Relaxed structures: CsGaS2

In CsGaS2, a fraction x of the Ga atoms was replaced by Al. Every composition used one cell of 8 atoms with 2 of these sites, and the atoms and the lattice relaxed.

CsGaS2 (C2/c), relaxed in LDA (CP2K):
{"group": "C2/c", "cell": {"a": 7.216, "b": 11.779, "c": 5.849, "beta": 113.37}, "sites": [["Cs", "4e", 0, 0.3576, 0.75], ["Ga", "4e", 0, 0.0044, 0.25], ["S", "8f", 0.1862, 0.1044, 0.598]]}

Cs2AlGaS4 (C2), relaxed in PBEsol (GPAW):
{"group": "C2", "cell": {"a": 7.43, "b": 12.075, "c": 5.835, "beta": 112.82}, "sites": [["Al", "2b", 0, 0.9967, 0.5], ["Cs", "2a", 0, 0.6439, 0], ["Cs", "2b", 0, 0.3568, 0.5], ["Ga", "2a", 0, 0.0036, 0], ["S", "4c", 0.1829, 0.898, 0.8415], ["S", "4c", 0.184, 0.1015, 0.3512]]}

Cs2AlGaS4 (C2), relaxed in LDA (CP2K):
{"group": "C2", "cell": {"a": 7.255, "b": 11.815, "c": 5.756, "beta": 112.84}, "sites": [["Al", "2b", 0, 0.9962, 0.5], ["Cs", "2a", 0, 0.6442, 0], ["Cs", "2b", 0, 0.3565, 0.5], ["Ga", "2a", 0, 0.0042, 0], ["S", "4c", 0.1848, 0.8966, 0.8432], ["S", "4c", 0.1859, 0.1029, 0.3509]]}

CsAlS2 (C2/c), relaxed in LDA (CP2K):
{"group": "C2/c", "cell": {"a": 7.277, "b": 11.846, "c": 5.693, "beta": 112.5}, "sites": [["Al", "4e", 0, 0.0037, 0.25], ["Cs", "4e", 0, 0.3548, 0.75], ["S", "8f", 0.1841, 0.1017, 0.5959]]}
